Computed properties of SrMn2O3 (Cmmm)

The starting structure is that of SrCu2O3 (Cmmm), with Cu replaced by Mn.

How was it computed?
VASP relaxed the cell in PBE, with PBE PAW potentials (O, Mn_pv, Sr_sv), a 520 eV cutoff, Gaussian smearing of 0.1 eV. That geometry also served for LDA+U (GPAW; U = 3.9 eV on Mn 3d). A copy was also relaxed with the machine-learned potential CHGNet 0.3.0.

Computing times, on virtual CPUs of a shared server
Method | k-points | One run
PBE (VASP) | 10×10×11 | not given
LDA+U (GPAW) | 10×10×11 | 4.7 min on 8 CPUs
CHGNet 0.3.0 | n/a | under 1 s on 1 CPU
One run is the wall time to compute the 6-atom cell from scratch, at fixed geometry with those k-points, plus any analysis of its bands, orbitals and charges, which differs between methods.

A machine-learned potential finds that this structure, once disturbed, distorts and gains at least 157 meV per atom. PBE often misses the gap of magnetic compounds like this one. The formation energy's elemental references include antiferromagnetic fcc Mn. The density of states is a broadened average over interpolated bands, and can be 20% or more from the value at the Fermi level itself. Bulk SrMn2O3 was computed with parallel spins. At its relaxed geometry under PBE, one antiparallel start ends about 170 meV per magnetic atom higher, and no other order was tried.

What does the calculation predict?
Formation energy (eV/atom): PBE gives −1.837
Spin moment per atom (μB): PBE gives 1.23, LDA+U gives 1.48
Volume per atom (Å³): PBE gives 13.99, CHGNet 0.3.0 gives 15.14
Density of states at E_F (states/eV per atom): PBE gives 0.39, LDA+U gives 0.29

It has no band gap in PBE, and the states at the Fermi level are mainly Mn d. The force field rigid-ion Morse has no result, as it relaxes the parent to another structure.

What is known of its stability?
At 0 K, CHGNet 0.3.0 finds it unstable, with imaginary vibration at the zone centre (down to 86i cm⁻¹).

Where are the atoms?
Orthorhombic, Cmmm (No. 65), with a = 3.988 Å, b = 11.806 Å, c = 3.565 Å
O 4i (0, 0.1697, 0), 2b (0, 1/2, 0)
Mn 4i (0, 0.3359, 0)
Sr 2d (0, 0, 1/2)